Relaxed structures: PtCu2Al3

Shear strain was applied to PtCu2Al3 between [001] and [100]. The strain is the decrease of the right angle between them, in hundredths of a radian. Only the atoms relaxed in the strained cells.

PtCu2Al3 (P4/mmm), +1.12% shear strain between [001] and [100], relaxed in r2SCAN (VASP):
{"group": "P2/m", "cell": {"a": 3.102, "b": 3.102, "c": 8.425, "beta": 90.64}, "sites": [["Al", "1c", 0, 0, 0.5], ["Al", "2m", 0.0007, 0, 0.172], ["Cu", "2n", 0.4991, 0.5, 0.3394], ["Pt", "1e", 0.5, 0.5, 0]]}

PtCu2Al3 (P4/mmm), +1.12% shear strain between [001] and [100], relaxed in PBEsol (VASP):
{"group": "P2/m", "cell": {"a": 3.115, "b": 3.114, "c": 8.355, "beta": 90.64}, "sites": [["Al", "1c", 0, 0, 0.5], ["Al", "2m", 0.0009, 0, 0.172], ["Cu", "2n", 0.4992, 0.5, 0.3392], ["Pt", "1e", 0.5, 0.5, 0]]}

PtCu2Al3 (P4/mmm), +2.25% shear strain between [001] and [100], relaxed in r2SCAN (VASP):
{"group": "P2/m", "cell": {"a": 3.102, "b": 3.102, "c": 8.425, "beta": 91.29}, "sites": [["Al", "1c", 0, 0, 0.5], ["Al", "2m", 0.0015, 0, 0.172], ["Cu", "2n", 0.4982, 0.5, 0.3394], ["Pt", "1e", 0.5, 0.5, 0]]}

PtCu2Al3 (P4/mmm), +2.25% shear strain between [001] and [100], relaxed in PBEsol (VASP):
{"group": "P2/m", "cell": {"a": 3.115, "b": 3.114, "c": 8.355, "beta": 91.29}, "sites": [["Al", "1c", 0, 0, 0.5], ["Al", "2m", 0.0017, 0, 0.172], ["Cu", "2n", 0.4986, 0.5, 0.3392], ["Pt", "1e", 0.5, 0.5, 0]]}

PtCu2Al3 (P4/mmm), +3.38% shear strain between [001] and [100], relaxed in r2SCAN (VASP):
{"group": "P2/m", "cell": {"a": 3.102, "b": 3.102, "c": 8.426, "beta": 91.94}, "sites": [["Al", "1c", 0, 0, 0.5], ["Al", "2m", 0.0021, 0, 0.172], ["Cu", "2n", 0.4972, 0.5, 0.3395], ["Pt", "1e", 0.5, 0.5, 0]]}

PtCu2Al3 (P4/mmm), +3.38% shear strain between [001] and [100], relaxed in PBEsol (VASP):
{"group": "P2/m", "cell": {"a": 3.115, "b": 3.114, "c": 8.356, "beta": 91.94}, "sites": [["Al", "1c", 0, 0, 0.5], ["Al", "2m", 0.0027, 0, 0.172], ["Cu", "2n", 0.4981, 0.5, 0.3393], ["Pt", "1e", 0.5, 0.5, 0]]}
